Relaxed structures: KAgCdS2

One point defect at a time was put into KAgCdS2: Cd vacancy; S interstitial. The perfect cell has 30 atoms. Its lattice was held, and the atoms relaxed.

KAgCdS2 (P2/c), relaxed in HSE06 (our DFT code):
{"group": "P2/c", "cell": {"a": 7.14, "b": 5.746, "c": 6.94, "beta": 103.72}, "sites": [["Ag", "2c", 0, 0.5, 0], ["Cd", "2e", 0, 0.0044, 0.25], ["K", "2f", 0.5, 0.2659, 0.75], ["S", "4g", 0.2273, 0.1961, 0.0531]]}

A neutral Cd vacancy in KAgCdS2 (P2/c), 30-atom cell, relaxed in HSE06 (our DFT code):
29
Lattice="-1.6816 5.7463 6.7328 -7.1398 -5.7463 -0.0373 5.4582 -5.7463 6.7701" pbc="T T T"
Cd -3.967 -5.524 1.67
S -2.669 0.317 2.729
S 1.338 -1.114 2.924
Ag -4.637 -2.669 3.49
S -3.006 -4.37 3.739
K -1.208 -7.521 4.907
K -1.268 -1.629 4.886
Cd -4.851 -5.683 5.017
Cd -5.185 0.134 5
Cd 2.212 -5.701 5.096
S 0.116 -4.502 5.678
K -1.287 4.605 5.801
Ag 1.756 -2.98 6.452
S 0.516 1.137 6.617
Ag -5.162 -2.738 6.786
S -3.742 -7.082 6.94
S -3.767 -0.793 6.902
Ag 1.718 -8.109 7.284
S 3.246 -6.34 7.664
K -1.91 -4.65 8.181
K -2.033 -9.385 8.495
Cd 1.617 -0.26 8.511
K -1.862 1.144 8.926
Ag 1.31 -3.563 9.463
S -0.072 -1.67 9.9
Ag -5.998 -2.913 10.04
S -0.974 -6.894 10.102
S -4.559 -4.745 10.525
S -1.291 -4.162 13.23

A neutral Cd vacancy in KAgCdS2 (P2/c), 30-atom cell, relaxed in PBEsol (our DFT code):
29
Lattice="-1.7093 5.4182 6.6807 -7.0511 -5.4182 0.0148 5.3418 -5.4182 6.6659" pbc="T T T"
S -2.077 -0.699 0.938
Cd -3.924 -5.232 1.64
S -2.615 0.202 2.766
S 1.23 -1.028 2.876
Ag 2.705 -2.756 3.43
Ag -4.509 -2.508 3.418
S -2.889 -4.176 3.737
K -1.318 -6.994 4.893
Cd -5.121 0.235 4.869
Cd -4.826 -5.316 5.01
K -1.215 -1.493 4.974
Cd 2.13 -5.485 5.125
K -1.255 4.112 5.602
S 0.064 -4.276 5.794
Ag 1.733 -2.804 6.481
S 0.385 1.126 6.513
Ag -5.126 -2.519 6.626
S -3.696 -0.657 6.8
S -3.703 -6.593 6.98
Ag 1.611 -7.699 7.179
K -2.06 -4.141 8.203
K -2.03 -8.945 8.392
Cd 1.473 -0.228 8.445
K -1.914 1.276 8.82
Ag 1.192 -3.446 9.303
S -0.24 -1.63 9.782
S -0.996 -6.491 9.864
S -4.582 -4.525 10.552
S -1.476 -3.975 13.028

A neutral Cd vacancy in KAgCdS2 (P2/c), 30-atom cell, relaxed in r2SCAN (our DFT code):
29
Lattice="-1.7184 5.5179 6.7195 -7.1428 -5.5179 0.001 5.4244 -5.5179 6.7184" pbc="T T T"
Cd -3.979 -5.317 1.665
S -2.632 0.204 2.77
S 1.259 -1.058 2.894
Ag -4.572 -2.525 3.438
S -2.956 -4.231 3.762
K -1.32 -7.147 4.897
Cd -5.191 0.243 4.941
Cd -4.891 -5.421 5.027
K -1.23 -1.537 5.01
Cd 2.173 -5.588 5.109
K -1.258 4.25 5.695
S 0.099 -4.383 5.789
Ag 1.771 -2.882 6.497
S 0.396 1.127 6.553
Ag -5.201 -2.588 6.715
S -3.757 -0.696 6.869
S -3.75 -6.74 6.985
Ag 1.67 -7.793 7.214
S 3.333 -6.182 7.646
K -2.063 -4.251 8.222
K -2.044 -9.073 8.483
Cd 1.512 -0.262 8.476
K -1.928 1.284 8.895
Ag 1.23 -3.528 9.373
S -0.215 -1.68 9.818
S -0.985 -6.574 9.971
Ag -6.091 -2.808 10.108
S -4.627 -4.613 10.567
S -1.447 -4.011 13.154

A neutral S interstitial in KAgCdS2 (P2/c), 30-atom cell, relaxed in HSE06 (our DFT code):
31
Lattice="-1.6816 5.7463 6.7328 -7.1398 -5.7463 -0.0373 5.4582 -5.7463 6.7701" pbc="T T T"
S 1.144 -1.032 2.934
Ag -4.492 -2.732 3.122
S -2.91 -4.423 3.439
Ag 2.647 -2.759 3.398
S -2.915 1.141 3.657
Cd -4.861 -5.504 4.821
K -1.124 -7.769 4.93
K -1.321 -1.648 4.897
Cd -4.866 0.011 4.934
Cd 2.223 -5.629 5.029
S 0.231 -4.558 6.225
S 0.351 1.028 6.367
S -3.048 -6.11 6.489
Ag -5.298 -2.913 6.651
S 3.351 -6.833 7.029
Ag 1.738 -2.967 6.992
S -3.764 -1.155 6.973
S -3.847 -7.311 7.997
K -2.168 1.543 8.229
Cd 1.387 -5.7 8.326
Cd -5.691 -0.02 8.273
K 5.013 -4.354 8.412
K -2.061 -3.888 8.392
Cd 1.314 0.055 8.492
S -0.576 -6.733 9.632
S -0.581 -1.124 9.763
Ag 0.965 -2.869 10.173
S -4.642 -4.494 10.431
K 4.071 -1.416 11.553
S -1.368 -4.622 13.011
Ag 0.17 -2.873 13.427

A neutral S interstitial in KAgCdS2 (P2/c), 30-atom cell, relaxed in PBEsol (our DFT code):
31
Lattice="-1.7093 5.4182 6.6807 -7.0511 -5.4182 0.0148 5.3418 -5.4182 6.6659" pbc="T T T"
S 0.979 -0.999 2.794
Ag -4.408 -2.681 3.182
Ag -4.452 -7.979 3.343
S -2.801 -4.316 3.502
S -2.829 1.037 3.644
Cd -4.996 -5.204 4.759
K -1.132 -7.121 4.882
K -1.331 -1.636 4.903
Cd -4.817 -0.032 4.901
Cd 2.212 -5.26 4.983
S 0.129 -4.359 6.154
S 0.157 1.049 6.244
S -3.178 -5.677 6.41
Ag -5.236 -2.75 6.589
S 3.356 -6.49 6.95
Ag 1.589 -2.816 7.037
S -3.66 -1.079 6.961
S -3.917 -6.813 8.023
K -2.135 -9.391 8.219
Cd 1.355 -5.477 8.238
Cd -5.676 -0.062 8.217
K -2.215 1.594 8.202
K -2.072 -3.674 8.41
Cd 1.195 0.238 8.406
S -0.66 -6.452 9.491
S -0.653 -1.003 9.641
Ag 0.902 -2.701 10.079
S -4.562 -4.172 10.453
K 3.996 -1.523 11.462
S -1.492 -4.419 12.83
Ag 0.096 -2.753 13.2

A neutral S interstitial in KAgCdS2 (P2/c), 30-atom cell, relaxed in r2SCAN (our DFT code):
31
Lattice="-1.7184 5.5179 6.7195 -7.1428 -5.5179 0.001 5.4244 -5.5179 6.7184" pbc="T T T"
S 1.03 -1.005 2.844
Ag -4.462 -2.719 3.165
Ag -4.507 -8.127 3.383
S -2.852 -4.378 3.494
S -2.883 1.054 3.663
Cd -4.988 -5.302 4.804
K -1.151 -7.244 4.899
K -1.34 -1.645 4.921
Cd -4.877 -0.036 4.923
Cd 2.244 -5.366 5.009
S 0.153 -4.432 6.18
S 0.211 1.051 6.287
S -3.195 -5.82 6.516
Ag -5.299 -2.793 6.626
S 3.389 -6.602 6.992
Ag 1.623 -2.864 7.049
S -3.713 -1.101 6.995
S 3.175 -1.464 8.083
K -2.219 1.617 8.235
K -2.151 -9.588 8.275
Cd 1.378 -5.555 8.286
Cd -5.741 -0.059 8.25
K -2.073 -3.728 8.466
Cd 1.239 0.221 8.462
S -0.637 -6.56 9.55
S -0.631 -1.026 9.698
Ag 0.925 -2.755 10.15
S -4.619 -4.253 10.495
K 4.057 -1.53 11.519
S -1.476 -4.492 12.906
Ag 0.11 -2.793 13.293

A neutral S interstitial in KAgCdS2 (P2/c), 30-atom cell, relaxed in LDA (CP2K) (doubtful: it relaxed to a cell whose proportions differ from the given one's by over 8%):
31
Lattice="-1.6997 5.2197 6.732 -6.8857 -5.2197 0.0453 5.186 -5.2197 6.6867" pbc="T T T"
S 0.843 -0.97 2.781
Ag -4.315 -2.632 3.302
Ag -4.352 -7.668 3.358
S -2.683 -4.24 3.562
S -2.697 0.973 3.657
Cd -4.99 -5.063 4.813
K -1.122 -6.845 4.934
K -1.326 -1.629 4.948
Cd -4.699 -0.035 4.949
Cd 2.144 -5 5.019
S 0.042 -4.224 6.225
S 0.023 1.026 6.269
S -3.144 -5.426 6.436
Ag -5.119 -2.66 6.621
S 3.332 -6.242 6.955
S -3.523 -1.02 7.022
Ag 1.478 -2.694 7.143
S -3.839 -6.494 8.104
K -2.102 -8.982 8.247
Cd 1.322 -5.346 8.29
Cd -5.572 -0.077 8.294
K -2.221 1.58 8.28
K -2.071 -3.52 8.489
Cd 1.078 0.289 8.45
S -0.721 -6.229 9.558
S -0.732 -0.926 9.723
Ag 0.841 -2.603 10.151
S -4.43 -4.011 10.557
K 3.859 -1.52 11.517
S -1.559 -4.298 12.923
Ag 0.07 -2.663 13.193
